Computed properties of FePt5 (P-62m)

The starting structure is a calculated one from the Alexandria database (agm002272933).

Method
Structure relaxed by r2SCAN in our DFT code. Also run on that structure: the hybrid HSE06 (our DFT code). Relaxed separately: PBEsol (our DFT code) and the machine-learned potential SevenNet-0.

Computing times, on virtual CPUs of a shared AMD EPYC server
Method | k-points | One run
r2SCAN (our DFT code) | 10×10×9 | 2.4 min on 1 CPU
r2SCAN (VASP) | 10×10×9 | not given
PBEsol (our DFT code) | 10×10×9 | 73 s on 1 CPU
v2-sregTM (VASP) | 10×10×9 | not given
r2SCAN+rVV10 (our DFT code) | 10×10×9 | 75 s on 1 CPU
HSE06 (our DFT code) | 10×10×9 | 98 s on 16 CPUs
HSE03 (our DFT code) | 10×10×9 | 52 s on 16 CPUs
SevenNet-0 | n/a | under 1 s on 1 CPU
PBEsol+DMFT (w2dynamics) | 8×8×8 | not given
One run is the wall time to compute the 6-atom cell from scratch, at fixed geometry with those k-points, plus any analysis of its bands, orbitals and charges, which differs between methods. DMFT's k-points and times are for primitive cells, which can have fewer atoms, and one run covers its bands and all the iterations of its loop.

HSE06 tends to make a metal's bands too wide and its moments too large, so a GGA is often nearer to measurement. The density of states is a broadened average over interpolated bands, and can be 20% or more from the value at the Fermi level itself. Bulk FePt5 was computed with parallel spins. At its relaxed geometry under PBEsol, the lower of two antiparallel starts ends about 40 meV per magnetic atom higher, and no other order was tried.

Properties
Property | Method and value
Formation energy (eV/atom) | r2SCAN gives −0.144, PBEsol gives −0.071, SevenNet-0 gives −0.052
Spin moment per atom (μB) | r2SCAN gives 0.90, HSE06 gives 0.95, PBEsol gives 0.81
Volume per atom (Å³) | r2SCAN gives 14.97, PBEsol gives 14.66, SevenNet-0 gives 14.96
Bulk modulus (GPa) | PBEsol gives 264, SevenNet-0 gives 249
Density of states at E_F (states/eV per atom) | r2SCAN gives 0.73, HSE06 gives 0.47, PBEsol gives 1.01
Shear modulus (GPa) | PBEsol gives 78, SevenNet-0 gives 43
Debye temperature from elasticity (K) | PBEsol gives 274, SevenNet-0 gives 206
Highest phonon at Γ (cm⁻¹) | PBEsol gives 197, SevenNet-0 gives 144

It has no band gap in r2SCAN, and the states at the Fermi level are mainly Pt d. It has none in HSE06 or HSE03 either. Dynamical mean-field theory (PBEsol+DMFT in w2dynamics; U = 6.6 eV and J = 0.82 eV on Fe d) describes the paramagnet at 600 K. Such results depend on U and J. The paramagnet is a bad metal, in which d electrons of Fe scatter too strongly to form quasiparticles, so it has no mass enhancement. It has unscreened d moments of up to 3.0 μB.

Stability
At 0 K, PBEsol finds no imaginary vibration at the zone centre.

Structure
Hexagonal, P-62m (No. 189), with a = 4.788 Å, c = 4.524 Å
Fe 1a (0, 0, 0)
Pt 2c (1/3, 2/3, 0), 3g (0, 0.3326, 1/2)